Relaxed structures: GeSi3O8

One point defect at a time was put into GeSi3O8: Si vacancy (site 1 of 2); Si vacancy (site 2 of 2); Ge-on-Si antisite (site 2 of 2). The perfect cell has 36 atoms. Its lattice was held, and the atoms relaxed.

A neutral Si vacancy (site 1 of 2) in GeSi3O8 (C2/m), 36-atom cell, spin-polarized, relaxed in PBEsol (VASP):
{"group": "P-1", "cell": {"a": 6.583, "b": 6.625, "c": 6.933, "alpha": 85.92, "beta": 86.25, "gamma": 79.98}, "sites": [["Ge", "1h", 0.5, 0.5, 0.5], ["Ge", "2i", 0.1656, 0.1716, 0.1671], ["O", "2i", 0.0595, 0.7706, 0.384], ["O", "2i", 0.0885, 0.8799, 0.7232], ["O", "2i", 0.0912, 0.2853, 0.9224], ["O", "2i", 0.1251, 0.429, 0.256], ["O", "2i", 0.2112, 0.9088, 0.0564], ["O", "2i", 0.2455, 0.0515, 0.4086], ["O", "2i", 0.2556, 0.444, 0.6118], ["O", "2i", 0.2796, 0.5902, 0.9308], ["O", "2i", 0.3902, 0.0782, 0.7328], ["O", "2i", 0.4136, 0.6221, 0.2571], ["O", "2i", 0.4221, 0.2188, 0.0558], ["O", "2i", 0.453, 0.763, 0.6073], ["Si", "1b", 0, 0, 0.5], ["Si", "1f", 0.5, 0, 0.5], ["Si", "2i", 0.1606, 0.6671, 0.1719], ["Si", "2i", 0.3329, 0.8332, 0.834], ["Si", "2i", 0.3366, 0.336, 0.8309]]}

A neutral Ge-on-Si antisite (site 2 of 2) in GeSi3O8 (C2/m), 36-atom cell, relaxed in PBEsol (VASP):
36
Lattice="-5.0221 -0.018 4.2553 2.1107 -4.6177 4.2553 2.994 4.5825 4.2553" pbc="T T T"
Ge 0 0 0
Si 1.055 -2.309 2.128
Si -2.511 -0.009 2.128
O -1.066 0.688 2.899
O 0.017 -1.629 3.389
O 1.519 0.738 3.42
Ge -1.456 -2.318 4.255
Ge 0.047 0.003 4.265
Si 1.516 2.288 4.265
O 2.187 -2.965 5.095
O -1.433 -0.693 5.123
O 0.101 1.651 5.1
O 1.518 3.832 5.104
O -2.435 1.578 5.539
O -0.302 -3.06 5.566
O -3.897 -0.731 5.606
O 1.142 -0.749 5.616
O 2.61 1.565 5.553
Si 1.104 -2.337 6.396
Si -2.486 -0.012 6.39
Si 2.569 -0.042 6.376
Si -1.021 2.284 6.37
O -1.059 0.695 7.149
O -2.528 -1.618 7.213
O 2.518 -1.631 7.227
O 3.979 0.678 7.16
O 0.384 3.007 7.2
O 1.515 0.639 7.642
O -1.435 -3.885 7.662
O -0.019 -1.705 7.665
O -2.105 2.912 7.671
Si -1.434 -2.341 8.501
Ge 0.036 -0.056 8.501
O -1.437 -0.792 9.346
O 0.065 1.576 9.376
O 1.149 -0.741 9.867
